Tetragonal LaPtPO from first principles

LaPtPO was derived from LaPtAsO (P4/nmm) by replacing As by P.

Structure relaxed by r2SCAN in the program VASP. Relaxed separately: PBEsol (VASP) and the machine-learned potential MACE-MPA-0.

Computing times, on virtual CPUs of a shared Intel Xeon server
Method | k-points | One run
r2SCAN (VASP) | 8×8×4 | 3.9 min on 2 CPUs
PBEsol (VASP) | 8×8×4 | 3.1 min on 1 CPU
LAK (VASP) | 8×8×4 | 8 min on 1 CPU
TM (VASP) | 8×8×4 | 8.4 min on 1 CPU
MACE-MPA-0 | n/a | under 1 s on 1 CPU
One run is the wall time to compute the 8-atom cell from scratch, at fixed geometry with those k-points, plus any analysis of its bands, orbitals and charges, which differs between methods.

A machine-learned potential finds that this structure, once disturbed, distorts and gains at least 46 meV per atom. The formation energy's elemental references include orthorhombic P. The density of states is a broadened average over interpolated bands, and can be 20% or more from the value at the Fermi level itself.

The crystal is tetragonal, P4/nmm (No. 129, origin choice 1), with a = 4.216 Å, c = 8.135 Å. Its sites are O 2b (0, 0, 1/2); P 2c (0, 1/2, 0.141); La 2c (1/2, 0, 0.359); Pt 2a (0, 0, 0).

Property | r2SCAN | PBEsol | MACE-MPA-0
Formation energy (eV/atom) | −2.132 | −1.988 | −2.002
Volume per atom (Å³) | 18.08 | 17.50 | 17.80
Bulk modulus (GPa) | n/a | n/a | 105
Density of states at E_F (states/eV per atom) | 0.31 | 0.35 | n/a

It has no band gap in r2SCAN, and the states at the Fermi level are mainly Pt d and P p.

At 0 K, MACE-MPA-0 finds no imaginary vibration in a supercell of 32 atoms.